Relaxed structures: Cd2Zn6S5Te3

In Cd2Zn6S5Te3, every Zn atom was replaced by Be, Mg or Hg. Each began in the structure of Cd2Zn6S5Te3, and the atoms and the lattice relaxed within its symmetry.

Cd2Zn6S5Te3 (P3m1), relaxed in PBEsol (VASP):
{"group": "P3m1", "cell": {"a": 4.042, "c": 26.836}, "sites": [["Cd", "1a", 0, 0, 0.0188], ["Cd", "1a", 0, 0, 0.7505], ["S", "1a", 0, 0, 0.1117], ["S", "1a", 0, 0, 0.334], ["S", "1a", 0, 0, 0.8448], ["S", "1b", "1/3", "2/3", 0.2231], ["S", "1b", "1/3", "2/3", 0.7165], ["Te", "1a", 0, 0, 0.5916], ["Te", "1c", "2/3", "1/3", 0.4562], ["Te", "1c", "2/3", "1/3", 0.9665], ["Zn", "1a", 0, 0, 0.2474], ["Zn", "1a", 0, 0, 0.495], ["Zn", "1b", "1/3", "2/3", 0.1364], ["Zn", "1b", "1/3", "2/3", 0.6306], ["Zn", "1c", "2/3", "1/3", 0.3583], ["Zn", "1c", "2/3", "1/3", 0.8685]]}

Cd2Be6S5Te3 (P3m1), relaxed in PBEsol (VASP):
{"group": "P3m1", "cell": {"a": 3.761, "c": 25.478}, "sites": [["Be", "1a", 0, 0, 0.2538], ["Be", "1a", 0, 0, 0.4903], ["Be", "1b", "1/3", "2/3", 0.1477], ["Be", "1b", "1/3", "2/3", 0.6207], ["Be", "1c", "2/3", "1/3", 0.3589], ["Be", "1c", "2/3", "1/3", 0.8674], ["Cd", "1a", 0, 0, 0.0264], ["Cd", "1a", 0, 0, 0.7472], ["S", "1a", 0, 0, 0.1236], ["S", "1a", 0, 0, 0.3355], ["S", "1a", 0, 0, 0.8457], ["S", "1b", "1/3", "2/3", 0.2298], ["S", "1b", "1/3", "2/3", 0.7016], ["Te", "1a", 0, 0, 0.5843], ["Te", "1c", "2/3", "1/3", 0.4544], ["Te", "1c", "2/3", "1/3", 0.9626]]}

Cd2Mg6S5Te3 (P3m1), relaxed in PBEsol (VASP):
{"group": "P3m1", "cell": {"a": 4.222, "c": 27.661}, "sites": [["Cd", "1a", 0, 0, 0.016], ["Cd", "1a", 0, 0, 0.7552], ["Mg", "1a", 0, 0, 0.2407], ["Mg", "1a", 0, 0, 0.496], ["Mg", "1b", "1/3", "2/3", 0.1299], ["Mg", "1b", "1/3", "2/3", 0.639], ["Mg", "1c", "2/3", "1/3", 0.3532], ["Mg", "1c", "2/3", "1/3", 0.87], ["S", "1a", 0, 0, 0.107], ["S", "1a", 0, 0, 0.3293], ["S", "1a", 0, 0, 0.8471], ["S", "1b", "1/3", "2/3", 0.2179], ["S", "1b", "1/3", "2/3", 0.7274], ["Te", "1a", 0, 0, 0.5966], ["Te", "1c", "2/3", "1/3", 0.4539], ["Te", "1c", "2/3", "1/3", 0.9709]]}

Cd2Hg6S5Te3 (P3m1), relaxed in PBEsol (VASP):
{"group": "P3m1", "cell": {"a": 4.318, "c": 28.322}, "sites": [["Cd", "1a", 0, 0, 0.0108], ["Cd", "1a", 0, 0, 0.7549], ["Hg", "1a", 0, 0, 0.2413], ["Hg", "1a", 0, 0, 0.5004], ["Hg", "1b", "1/3", "2/3", 0.1251], ["Hg", "1b", "1/3", "2/3", 0.6407], ["Hg", "1c", "2/3", "1/3", 0.358], ["Hg", "1c", "2/3", "1/3", 0.8708], ["S", "1a", 0, 0, 0.0995], ["S", "1a", 0, 0, 0.3322], ["S", "1a", 0, 0, 0.8441], ["S", "1b", "1/3", "2/3", 0.2159], ["S", "1b", "1/3", "2/3", 0.7299], ["Te", "1a", 0, 0, 0.5982], ["Te", "1c", "2/3", "1/3", 0.4583], ["Te", "1c", "2/3", "1/3", 0.9699]]}
